Relaxed structures: Mg2ScCu

One point defect at a time was put into Mg2ScCu: Cu-on-Mg antisite (12-fold site); Cu-on-Sc antisite; Cu vacancy. The perfect cell has 32 atoms. Its lattice was held, and the atoms relaxed.

A neutral Cu-on-Mg antisite (12-fold site) in Mg2ScCu (P4mm), 32-atom cell, relaxed in r2SCAN:
{"group": "I4mm", "cell": {"a": 8.928, "c": 15.698}, "sites": [["Cu", "2a", 0, 0, 0.0971], ["Cu", "2a", 0, 0, 0.3714], ["Cu", "2a", 0, 0, 0.608], ["Cu", "4b", 0, 0.5, 0.1028], ["Cu", "8c", 0.2495, 0.2495, 0.1029], ["Mg", "2a", 0, 0, 0.8468], ["Mg", "4b", 0, 0.5, 0.3475], ["Mg", "8c", 0.2398, 0.2398, 0.3479], ["Mg", "8d", 0, 0.2441, 0.2044], ["Mg", "8d", 0, 0.2523, 0.7042], ["Sc", "8d", 0, 0.2444, 0.4988], ["Sc", "8d", 0, 0.2527, 0.9991]]}

A neutral Cu-on-Mg antisite (12-fold site) in Mg2ScCu (P4mm), 32-atom cell, relaxed in PBEsol:
{"group": "I4mm", "cell": {"a": 8.891, "c": 15.593}, "sites": [["Cu", "2a", 0, 0, 0.0959], ["Cu", "2a", 0, 0, 0.3743], ["Cu", "2a", 0, 0, 0.6068], ["Cu", "4b", 0, 0.5, 0.1013], ["Cu", "8c", 0.2494, 0.2494, 0.1015], ["Mg", "2a", 0, 0, 0.8483], ["Mg", "4b", 0, 0.5, 0.3489], ["Mg", "8c", 0.2392, 0.2392, 0.3493], ["Mg", "8d", 0, 0.2445, 0.204], ["Mg", "8d", 0, 0.2523, 0.704], ["Sc", "8d", 0, 0.2444, 0.4989], ["Sc", "8d", 0, 0.2526, 0.999]]}

A neutral Cu-on-Sc antisite in Mg2ScCu (P4mm), 32-atom cell, relaxed in r2SCAN:
{"group": "I4mm", "cell": {"a": 8.928, "c": 15.698}, "sites": [["Cu", "2a", 0, 0, 0.0167], ["Cu", "8d", 0, 0.248, 0.1061], ["Cu", "8d", 0, 0.2484, 0.5981], ["Mg", "2a", 0, 0, 0.203], ["Mg", "2a", 0, 0, 0.7006], ["Mg", "4b", 0, 0.5, 0.2012], ["Mg", "8c", 0.2458, 0.2458, 0.704], ["Mg", "8d", 0, 0.2452, 0.8496], ["Mg", "8d", 0, 0.253, 0.3493], ["Sc", "2a", 0, 0, 0.4979], ["Sc", "4b", 0, 0.5, 0.4999], ["Sc", "8c", 0.2394, 0.2394, 0.0009]]}

A neutral Cu-on-Sc antisite in Mg2ScCu (P4mm), 32-atom cell, relaxed in PBEsol:
{"group": "I4mm", "cell": {"a": 8.891, "c": 15.593}, "sites": [["Cu", "2a", 0, 0, 0.0149], ["Cu", "8d", 0, 0.2478, 0.1047], ["Cu", "8d", 0, 0.2484, 0.5968], ["Mg", "2a", 0, 0, 0.2027], ["Mg", "2a", 0, 0, 0.7005], ["Mg", "4b", 0, 0.5, 0.2011], ["Mg", "8c", 0.2459, 0.2459, 0.7039], ["Mg", "8d", 0, 0.2446, 0.8513], ["Mg", "8d", 0, 0.2529, 0.351], ["Sc", "2a", 0, 0, 0.4979], ["Sc", "4b", 0, 0.5, 0.0001], ["Sc", "8c", 0.24, 0.24, 0.0009]]}

A neutral Cu vacancy in Mg2ScCu (P4mm), 32-atom cell, relaxed in r2SCAN:
{"group": "I4mm", "cell": {"a": 8.928, "c": 15.698}, "sites": [["Cu", "2a", 0, 0, 0.6041], ["Cu", "4b", 0, 0.5, 0.1049], ["Cu", "8c", 0.2465, 0.2465, 0.6035], ["Mg", "2a", 0, 0, 0.3499], ["Mg", "2a", 0, 0, 0.8508], ["Mg", "4b", 0, 0.5, 0.3483], ["Mg", "8c", 0.248, 0.248, 0.3477], ["Mg", "8d", 0, 0.2454, 0.2014], ["Mg", "8d", 0, 0.25, 0.705], ["Sc", "8d", 0, 0.2503, 0.501], ["Sc", "8d", 0, 0.2524, 0.0011]]}

A neutral Cu vacancy in Mg2ScCu (P4mm), 32-atom cell, relaxed in PBEsol:
{"group": "I4mm", "cell": {"a": 8.891, "c": 15.593}, "sites": [["Cu", "2a", 0, 0, 0.6025], ["Cu", "4b", 0, 0.5, 0.1036], ["Cu", "8c", 0.2465, 0.2465, 0.6021], ["Mg", "2a", 0, 0, 0.351], ["Mg", "2a", 0, 0, 0.8519], ["Mg", "4b", 0, 0.5, 0.3499], ["Mg", "8c", 0.2484, 0.2484, 0.3493], ["Mg", "8d", 0, 0.245, 0.2012], ["Mg", "8d", 0, 0.2501, 0.7047], ["Sc", "8d", 0, 0.2507, 0.5008], ["Sc", "8d", 0, 0.2517, 0.0014]]}
